Crystal record: NiZnSi6N6 (Fm-3m)

NiZnSi6N6 was built from PtZnC6N6 (Fm-3m) by replacing Pt by Ni, then replacing C by Si.

Method
The geometry is from HSE06 (VASP, 520 eV cutoff) under symmetry constraints. Single-point runs followed with the hybrid B3PW91 (VASP). Values from r2SCAN (VASP) and the machine-learned potential PET-OMat-S follow a separate relaxation.

Computing times, on virtual CPUs of a shared Intel Xeon server
Method | k-points | One run
HSE06 (VASP) | 2×2×2 | not given
r2SCAN (VASP) | 4×4×4 | not given
B3PW91 (VASP) | 2×2×2 | not given
PET-OMat-S | n/a | under 1 s on 1 CPU
PBEsol+DMFT (w2dynamics) | 6×6×6 | 9.8 min on 8 CPUs
One run is the wall time to compute the 14-atom cell from scratch, at fixed geometry with those k-points, plus any analysis of its bands, orbitals and charges, which differs between methods. Semilocal runs correct the energies, forces and stresses of HSE06 (VASP) for a coarse k-mesh, and a single run's time leaves them out. DMFT's k-points and times are for primitive cells, which can have fewer atoms, and one run covers its bands and all the iterations of its loop.

A machine-learned potential finds that this structure, once disturbed, distorts and gains at least 1332 meV per atom. The properties listed below are for a state with no moment on Ni. B3PW91 is Becke's global hybrid of three parameters, with PW91 correlation. The HSE06 k-mesh is coarse, which can put its gap about 0.05 eV off.

Structure
The crystal is cubic, Fm-3m (No. 225), with a = 11.745 Å. Its sites are Si 24e (0, 0, 0.3117); N 24e (0, 0, 0.1801); Zn 4a (0, 0, 0); Ni 4b (0, 0, 1/2). Zn has 6 N at 2.11 Å.

Properties
Band gap (eV): HSE06 gives 1.38, r2SCAN gives 0.72, B3PW91 gives 1.73
Formation energy (eV/atom): HSE06 gives 1.171, r2SCAN gives 1.044, PET-OMat-S gives 1.000
Volume per atom (Å³): HSE06 gives 28.93, r2SCAN gives 28.55, PET-OMat-S gives 29.00
Bulk modulus (GPa): PET-OMat-S gives 38
Harmonic-mean electron mass (m_e): HSE06 gives 0.680, r2SCAN gives 0.692
Harmonic-mean hole mass (m_e): HSE06 gives 1.08, r2SCAN gives 0.75

In HSE06 the gap is indirect; the valence edge is mainly N p; the conduction edge is mainly Ni d and Si s. Dynamical mean-field theory (PBEsol+DMFT in w2dynamics; U = 8.9 eV and J = 0.93 eV on Ni d; a static U of 6 eV on N p) describes the paramagnet at 600 K. Such results depend on U and J, and some true Mott insulators stay metals. The paramagnet is a semimetal, or has a gap too narrow to survive at this temperature. It has no large unscreened d moment.

Stability
At 0 K, PET-OMat-S finds a vibration that is very soft or unstable. In HSE06 it is unstable against its elements.